Er3Mn4Si4 (Immm)

The starting structure is that of Tm3Cu4Ge4 (C2/m), with Tm replaced by Er, Cu replaced by Mn, and Ge replaced by Si.

VASP relaxed the atoms and the lattice in PBE, with PBE PAW potentials (Si, Mn_pv, Er_3), a 520 eV cutoff, Gaussian smearing of 0.1 eV and 7×7×7 k-points along the computed cell's own vectors. The spins are collinear and spin–orbit coupling is left out, so no moment has an orbital part. An atom's moment is the part within a sphere round it, so the atoms' moments needn't add up to the cell's. In a test, such moments on V to Ni lay typically 0.2 to 0.4 μB from measured ordered moments. In a test, a search of spin orders like the one below ended with antiparallel spins for three in four known antiferromagnets, and with parallel ones for seven in eight ferromagnets.

Computing times, on virtual CPUs of a shared Intel Xeon server
Method | k-points | Work | Runs | Total CPU time
PBE (VASP) | 7×7×7 | 1 cell of 11 atoms, relaxed | 8 | 8 h
A total includes any relaxation, mostly from another method's geometry, and further runs for band edges, spin states, other properties or references, whose cells and meshes can differ.

The 4f electrons of Er are frozen in the core, as in Er³⁺, so no computed moment includes theirs. By Hund's rules the free ion has 9 μB, from spin and orbit together, and a crystal's field can lower that. The PBE formation energy is against the pure elements, each relaxed by the same method, and has no fitted corrections. In a test on known compounds, such values lay typically 0.05 eV per atom from measured enthalpies, and over 0.18 in one case of ten. It doesn't show whether the crystal is stable against other compounds.

The crystal is orthorhombic (Immm). Its 11-atom cell in extended XYZ format, in Å:
11
Lattice="6.9734 -3.4019 0.0019 6.9734 3.4019 0.0019 -1.1602 0 3.8497" pbc="T T T"
Si 2.982 0 2.998
Si 9.805 0 0.855
Si 6.393 -2.106 1.927
Si 6.393 2.106 1.927
Mn 8.653 -1.278 2.608
Mn 8.653 1.278 2.608
Mn 4.134 -1.278 1.246
Mn 4.134 1.278 1.246
Er 1.598 0 0.482
Er 11.188 0 3.372
Er 6.973 0 0.002

Spin moments in μB, without the 4f electrons of Er, in the same order of atoms:
PBE: −0.08 −0.08 −0.04 −0.04 2.32 2.32 2.32 2.32 0.06 0.06 −0.16

Net spin moment of the 11-atom cell, without the 4f electrons of Er: PBE gives 9.21 μB
Formation energy: PBE gives −0.520 eV/atom
Volume: PBE gives 16.61 Å³ per atom

In PBE the state given has parallel spins, and no gap or one of under 0.1 eV. Its spins started with sizes of 4 μB on Mn. The crystal was first relaxed from a start with parallel spins, and two other patterns of signs were then tried at that geometry. The first state is the one given. The nearest other had antiparallel spins that cancel, and lay within 1 meV per atom of Mn of it, above or below. So small a difference leaves the true order open. The relaxation kept the symmetry of the atoms and their starting spins. Any distortions of under 0.02 Å were then averaged out. The crystal started in the space group C2/m and ended in Immm.